Relaxed structures: InGa6As5Sb2

Hydrostatic pressure was applied to InGa6As5Sb2. The atoms and the lattice relaxed at each pressure.

InGa6As5Sb2 (Imm2), at 1.5 GPa, relaxed in r2SCAN:
{"group": "Imm2", "cell": {"a": 4.112, "b": 4.12, "c": 40.738}, "sites": [["As", "2b", 0, 0.5, 0.1056], ["As", "2b", 0, 0.5, 0.2391], ["As", "2b", 0, 0.5, 0.5388], ["As", "2b", 0, 0.5, 0.6725], ["As", "2b", 0, 0.5, 0.9719], ["Ga", "2a", 0, 0, 0.0053], ["Ga", "2a", 0, 0, 0.139], ["Ga", "2a", 0, 0, 0.4383], ["Ga", "2a", 0, 0, 0.5722], ["Ga", "2a", 0, 0, 0.7059], ["Ga", "2a", 0, 0, 0.8609], ["In", "2a", 0, 0, 0.2781], ["Sb", "2b", 0, 0.5, 0.3996], ["Sb", "2b", 0, 0.5, 0.8227]]}

InGa6As5Sb2 (Imm2), at 1.5 GPa, relaxed in PBEsol:
{"group": "Imm2", "cell": {"a": 4.103, "b": 4.113, "c": 40.581}, "sites": [["As", "2b", 0, 0.5, 0.1057], ["As", "2b", 0, 0.5, 0.2392], ["As", "2b", 0, 0.5, 0.5388], ["As", "2b", 0, 0.5, 0.6726], ["As", "2b", 0, 0.5, 0.9719], ["Ga", "2a", 0, 0, 0.0053], ["Ga", "2a", 0, 0, 0.139], ["Ga", "2a", 0, 0, 0.4383], ["Ga", "2a", 0, 0, 0.5722], ["Ga", "2a", 0, 0, 0.706], ["Ga", "2a", 0, 0, 0.8609], ["In", "2a", 0, 0, 0.2781], ["Sb", "2b", 0, 0.5, 0.3996], ["Sb", "2b", 0, 0.5, 0.8226]]}

InGa6As5Sb2 (Imm2), at 3 GPa, relaxed in r2SCAN:
{"group": "Imm2", "cell": {"a": 4.083, "b": 4.092, "c": 40.466}, "sites": [["As", "2a", 0, 0, 0.1056], ["As", "2a", 0, 0, 0.239], ["As", "2a", 0, 0, 0.5388], ["As", "2a", 0, 0, 0.6724], ["As", "2a", 0, 0, 0.972], ["Ga", "2b", 0, 0.5, 0.0054], ["Ga", "2b", 0, 0.5, 0.139], ["Ga", "2b", 0, 0.5, 0.4384], ["Ga", "2b", 0, 0.5, 0.5722], ["Ga", "2b", 0, 0.5, 0.7058], ["Ga", "2b", 0, 0.5, 0.861], ["In", "2b", 0, 0.5, 0.278], ["Sb", "2a", 0, 0, 0.3997], ["Sb", "2a", 0, 0, 0.8227]]}

InGa6As5Sb2 (Imm2), at 3 GPa, relaxed in PBEsol:
{"group": "Imm2", "cell": {"a": 4.074, "b": 4.085, "c": 40.296}, "sites": [["As", "2a", 0, 0, 0.1056], ["As", "2a", 0, 0, 0.2391], ["As", "2a", 0, 0, 0.5388], ["As", "2a", 0, 0, 0.6725], ["As", "2a", 0, 0, 0.9719], ["Ga", "2b", 0, 0.5, 0.0053], ["Ga", "2b", 0, 0.5, 0.139], ["Ga", "2b", 0, 0.5, 0.4384], ["Ga", "2b", 0, 0.5, 0.5722], ["Ga", "2b", 0, 0.5, 0.7059], ["Ga", "2b", 0, 0.5, 0.8609], ["In", "2b", 0, 0.5, 0.278], ["Sb", "2a", 0, 0, 0.3997], ["Sb", "2a", 0, 0, 0.8226]]}

InGa6As5Sb2 (Imm2), at 4.5 GPa, relaxed in r2SCAN:
{"group": "Imm2", "cell": {"a": 4.058, "b": 4.067, "c": 40.214}, "sites": [["As", "2a", 0, 0, 0.1056], ["As", "2a", 0, 0, 0.2389], ["As", "2a", 0, 0, 0.5388], ["As", "2a", 0, 0, 0.6724], ["As", "2a", 0, 0, 0.972], ["Ga", "2b", 0, 0.5, 0.0054], ["Ga", "2b", 0, 0.5, 0.1389], ["Ga", "2b", 0, 0.5, 0.4385], ["Ga", "2b", 0, 0.5, 0.5722], ["Ga", "2b", 0, 0.5, 0.7058], ["Ga", "2b", 0, 0.5, 0.861], ["In", "2b", 0, 0.5, 0.278], ["Sb", "2a", 0, 0, 0.3998], ["Sb", "2a", 0, 0, 0.8227]]}

InGa6As5Sb2 (Imm2), at 4.5 GPa, relaxed in PBEsol:
{"group": "Imm2", "cell": {"a": 4.049, "b": 4.058, "c": 40.026}, "sites": [["As", "2b", 0, 0.5, 0.1056], ["As", "2b", 0, 0.5, 0.239], ["As", "2b", 0, 0.5, 0.5388], ["As", "2b", 0, 0.5, 0.6725], ["As", "2b", 0, 0.5, 0.972], ["Ga", "2a", 0, 0, 0.0054], ["Ga", "2a", 0, 0, 0.139], ["Ga", "2a", 0, 0, 0.4385], ["Ga", "2a", 0, 0, 0.5722], ["Ga", "2a", 0, 0, 0.7058], ["Ga", "2a", 0, 0, 0.8609], ["In", "2a", 0, 0, 0.278], ["Sb", "2b", 0, 0.5, 0.3997], ["Sb", "2b", 0, 0.5, 0.8226]]}

InGa6As5Sb2 (Imm2), at 4.5 GPa, relaxed in r2SCAN+rVV10+SOC:
{"group": "Imm2", "cell": {"a": 4.044, "b": 4.053, "c": 40.07}, "sites": [["As", "2b", 0, 0.5, 0.1056], ["As", "2b", 0, 0.5, 0.2389], ["As", "2b", 0, 0.5, 0.5388], ["As", "2b", 0, 0.5, 0.6724], ["As", "2b", 0, 0.5, 0.972], ["Ga", "2a", 0, 0, 0.0054], ["Ga", "2a", 0, 0, 0.1389], ["Ga", "2a", 0, 0, 0.4385], ["Ga", "2a", 0, 0, 0.5722], ["Ga", "2a", 0, 0, 0.7057], ["Ga", "2a", 0, 0, 0.861], ["In", "2a", 0, 0, 0.2779], ["Sb", "2b", 0, 0.5, 0.3998], ["Sb", "2b", 0, 0.5, 0.8227]]}
